Relaxed structures: BeTe

Films of BeTe with (110) faces were cut to different thicknesses. Each has the bulk's composition, and bare surfaces. The in-plane lattice was held at the bulk's, and all atoms relaxed.

The (110) surface of BeTe (F-43m), 6.0 Å film, relaxed in PBEsol (Quantum ESPRESSO):
6
Lattice="5.6073 0 0 0 3.965 0 0 0 16.9685" pbc="T T F"
Te 4.234 0 6.345
Be 5.378 1.982 6.951
Be 3.017 0 8.484
Te 1.591 1.982 8.484
Be 5.378 1.982 10.017
Te 4.234 0 10.624

The (110) surface of BeTe (F-43m), 7.9 Å film, relaxed in PBEsol (Quantum ESPRESSO):
8
Lattice="5.6073 0 0 0 3.965 0 0 0 18.9527" pbc="T T F"
Te 4.217 0 6.32
Be 5.325 1.982 6.998
Be 2.945 0 8.397
Te 1.531 1.982 8.519
Te 4.335 0 10.434
Be 0.142 1.982 10.556
Be 2.521 0 11.955
Te 1.413 1.982 12.632

The (110) surface of BeTe (F-43m), 9.9 Å film, relaxed in PBEsol (Quantum ESPRESSO):
10
Lattice="5.6073 0 0 0 3.965 0 0 0 20.937" pbc="T T F"
Te 4.185 0 6.339
Be 5.301 1.982 6.988
Be 2.924 0 8.43
Te 1.517 1.982 8.491
Te 4.289 0 10.468
Be 0.099 1.982 10.468
Te 1.517 1.982 12.446
Be 2.924 0 12.507
Be 5.301 1.982 13.949
Te 4.185 0 14.598

The (110) surface of BeTe (F-43m), 11.9 Å film, relaxed in PBEsol (Quantum ESPRESSO):
12
Lattice="5.6073 0 0 0 3.965 0 0 0 22.9212" pbc="T T F"
Te 4.174 0 6.331
Be 5.286 1.982 6.993
Be 2.904 0 8.414
Te 1.498 1.982 8.503
Te 4.279 0 10.443
Be 0.082 1.982 10.494
Be 2.886 0 12.427
Te 1.475 1.982 12.478
Te 4.302 0 14.418
Be 0.1 1.982 14.507
Be 2.482 0 15.928
Te 1.37 1.982 16.59
